Relaxed structures: Ti2NbN3

In Ti2NbN3, every Ti atom was replaced by Zr, Ru or Hf. Each began in the structure of Ti2NbN3, and the atoms and the lattice relaxed within its symmetry.

Zr2NbN3 (P-3m1), relaxed in PBE (VASP):
{"group": "P-3m1", "cell": {"a": 3.213, "c": 7.822}, "sites": [["N", "1b", 0, 0, 0.5], ["N", "2d", "1/3", "2/3", 0.1604], ["Nb", "1a", 0, 0, 0], ["Zr", "2d", "1/3", "2/3", 0.6727]]}

Hf2NbN3 (P-3m1), relaxed in PBE (VASP):
{"group": "P-3m1", "cell": {"a": 3.188, "c": 7.756}, "sites": [["Hf", "2d", "1/3", "2/3", 0.6728], ["N", "1b", 0, 0, 0.5], ["N", "2d", "1/3", "2/3", 0.1682], ["Nb", "1a", 0, 0, 0]]}

Zr2NbN3 (P-3m1), held on the lattice of Ti2NbN3, relaxed in PBE (VASP):
{"group": "P-3m1", "cell": {"a": 3.034, "c": 7.524}, "sites": [["N", "1b", 0, 0, 0.5], ["N", "2d", "1/3", "2/3", 0.1599], ["Nb", "1a", 0, 0, 0], ["Zr", "2d", "1/3", "2/3", 0.6711]]}
